Relaxed structures: Ga2S2Se

In Ga2S2Se, one Ga atom in 12 was replaced by Al, Sn or Hg. All runs used one cell of 30 atoms, in which the atoms and the lattice relaxed.

Al substituting for Ga in Ga2S2Se (I41md), 1 in 12, relaxed in r2SCAN:
30
Lattice="0 6.8963 -0.0028 6.9053 0 0 -3.4527 -3.4417 -15.7067" pbc="T T T"
Al 3.453 -1.898 -15.703
Ga 3.453 1.873 -15.698
Se 0 0.017 -14.517
S 3.453 -1.682 -13.447
S 3.453 1.711 -13.413
Ga -1.872 0.012 -13.094
Ga 1.872 0.012 -13.094
Se 0 3.446 -11.902
S -1.697 -0.001 -10.812
S 1.697 -0.001 -10.812
Ga 0 -1.58 -10.476
Ga 0 1.578 -10.474
Se 3.453 3.449 -9.279
S 0 -1.751 -8.193
S 0 1.754 -8.192
Ga -1.581 3.45 -7.857
Ga 1.581 3.45 -7.857
Se 3.453 0.004 -6.661
S 1.755 3.452 -5.574
S 5.15 3.452 -5.574
Ga 3.453 1.874 -5.237
Ga 3.453 5.031 -5.239
Se 0 0.014 -4.044
S 3.453 1.699 -2.954
S 3.453 5.204 -2.956
Ga 1.871 0.003 -2.621
Ga 5.034 0.003 -2.621
Se 0 3.434 -1.392
S 1.692 0.01 -0.335
S 5.214 0.01 -0.335

Al substituting for Ga in Ga2S2Se (I41md), 1 in 12, relaxed in PBEsol:
30
Lattice="0 6.8459 -0.0051 6.8552 0 0 -3.4276 -3.4114 -15.5953" pbc="T T T"
Al 3.428 -1.876 -15.593
Ga 3.428 1.86 -15.587
Se 0 0.012 -14.449
S 3.428 -1.691 -13.332
S 3.428 1.718 -13.303
Ga -1.854 0.011 -13.003
Ga 1.854 0.011 -13.003
Se 0 3.42 -11.852
S -1.705 0 -10.721
S 1.705 0 -10.721
Ga 0 -1.571 -10.403
Ga 0 1.57 -10.401
Se 3.428 3.425 -9.247
S 0 -1.717 -8.12
S 0 1.723 -8.119
Ga -1.573 3.426 -7.802
Ga 1.573 3.426 -7.802
Se 3.428 0.012 -6.646
S 1.722 3.433 -5.519
S 5.133 3.433 -5.519
Ga 3.428 1.863 -5.198
Ga 3.428 5.004 -5.206
Se 0 0.031 -4.047
S 3.428 1.713 -2.914
S 3.428 5.153 -2.924
Ga 1.854 0.01 -2.601
Ga 5.001 0.01 -2.601
Se 0 3.41 -1.42
S 1.701 0.007 -0.315
S 5.154 0.007 -0.315

Sn substituting for Ga in Ga2S2Se (I41md), 1 in 12, spin-polarized, relaxed in r2SCAN:
30
Lattice="0 6.9605 0.0463 6.9056 0 0 -3.4528 -3.5845 -15.9338" pbc="T T T"
Sn 3.453 -1.87 -15.9
Se 0 -0.251 -14.576
S 3.453 1.44 -13.77
S 3.453 -1.942 -13.239
Ga -1.888 -0.204 -13.158
Ga 1.888 -0.204 -13.158
Se 0 3.532 -11.935
S -1.693 0.031 -10.889
S 1.693 0.031 -10.889
Ga 0 1.618 -10.57
Ga 0 -1.561 -10.535
Se 3.453 3.491 -9.341
S 0 -1.786 -8.262
S 0 1.773 -8.278
Ga -1.58 3.465 -7.919
Ga 1.58 3.465 -7.919
Se 3.453 -0.015 -6.733
S 1.761 3.449 -5.635
S 5.145 3.449 -5.635
Ga 3.453 1.858 -5.301
Ga 3.453 5.04 -5.302
Se 0 0.041 -4.116
S 3.453 1.644 -3.017
S 3.453 5.202 -3.019
Ga 1.878 -0.068 -2.703
Ga 5.028 -0.068 -2.703
Se 0 3.666 -1.804
S 1.744 6.833 -0.365
S 5.161 6.833 -0.365
Ga 0 5.305 -0.131

Sn substituting for Ga in Ga2S2Se (I41md), 1 in 12, spin-polarized, relaxed in PBEsol:
30
Lattice="0 6.9017 0.0495 6.8551 0 0 -3.4276 -3.5626 -15.7997" pbc="T T T"
Sn 3.428 -1.837 -15.766
Se 0 -0.283 -14.491
S 3.428 1.425 -13.641
S 3.428 -1.971 -13.119
Ga -1.87 -0.229 -13.05
Ga 1.87 -0.229 -13.05
Se 0 3.525 -11.871
S -1.701 0.038 -10.785
S 1.701 0.038 -10.785
Ga 0 1.618 -10.493
Ga 0 -1.54 -10.438
Se 3.428 3.473 -9.296
S 0 -1.748 -8.167
S 0 1.739 -8.2
Ga -1.573 3.436 -7.85
Ga 1.573 3.436 -7.85
Se 3.428 -0.029 -6.707
S 1.728 3.408 -5.566
S 5.127 3.408 -5.566
Ga 3.428 1.826 -5.255
Ga 3.428 4.988 -5.244
Se 0 0.018 -4.107
S 3.428 1.641 -2.974
S 3.428 5.125 -2.961
Ga 1.862 -0.077 -2.671
Ga 4.993 -0.077 -2.671
Se 0 3.655 -1.829
S 1.753 6.785 -0.332
S 5.102 6.785 -0.332
Ga 0 5.269 -0.129

Hg substituting for Ga in Ga2S2Se (I41md), 1 in 12, spin-polarized, relaxed in r2SCAN:
30
Lattice="0 6.9817 0.0633 6.8794 0 0 -3.4397 -3.6353 -15.9179" pbc="T T T"
Se 0 -0.23 -14.582
S 3.44 1.521 -13.656
S 3.44 -1.878 -13.391
Ga -1.891 -0.176 -13.167
Ga 1.891 -0.176 -13.167
Se 0 3.5 -11.921
S -1.687 -0.011 -10.886
S 1.687 -0.011 -10.886
Ga 0 1.578 -10.558
Ga 0 -1.606 -10.546
Se 3.44 3.459 -9.338
S 0 -1.836 -8.269
S 0 1.738 -8.266
Ga -1.574 3.434 -7.91
Ga 1.574 3.434 -7.91
Se 3.44 -0.064 -6.729
S 1.753 3.411 -5.626
S 5.126 3.411 -5.626
Ga 3.44 1.81 -5.295
Ga 3.44 5.01 -5.28
Se 0 -0.05 -4.089
S 3.44 1.602 -3.015
S 3.44 5.172 -3.004
Ga 1.868 -0.11 -2.654
Ga 5.012 -0.11 -2.654
Se 0 3.689 -1.659
S 1.765 6.843 -0.328
S 5.114 6.843 -0.328
Hg 0 1.821 0
Ga 0 5.404 -0.023

Hg substituting for Ga in Ga2S2Se (I41md), 1 in 12, spin-polarized, relaxed in PBEsol (doubtful):
30
Lattice="0 6.9265 0.0691 6.7961 0 0 -3.398 -3.6207 -15.8104" pbc="T T T"
Se 0 -0.246 -14.52
S 3.398 1.522 -13.546
S 3.398 -1.898 -13.307
Ga -1.861 -0.186 -13.079
Ga 1.861 -0.186 -13.079
Se 0 3.486 -11.865
S -1.694 -0.008 -10.798
S 1.694 -0.008 -10.798
Ga 0 -1.59 -10.466
Ga 0 1.573 -10.488
Se 3.398 3.436 -9.312
S 0 -1.799 -8.189
S 0 1.7 -8.196
Ga -1.56 3.405 -7.851
Ga 1.56 3.405 -7.851
Se 3.398 -0.088 -6.703
S 1.707 3.366 -5.567
S 5.089 3.366 -5.567
Ga 3.398 1.772 -5.255
Ga 3.398 4.953 -5.217
Se 0 -0.093 -4.097
S 3.398 1.597 -2.979
S 3.398 5.084 -2.939
Ga 1.842 -0.126 -2.632
Ga 4.954 -0.126 -2.632
Se 0 3.668 -1.686
S 1.762 6.817 -0.298
S 5.034 6.817 -0.298
Hg 0 1.832 -0.005
Ga 0 5.334 -0.022
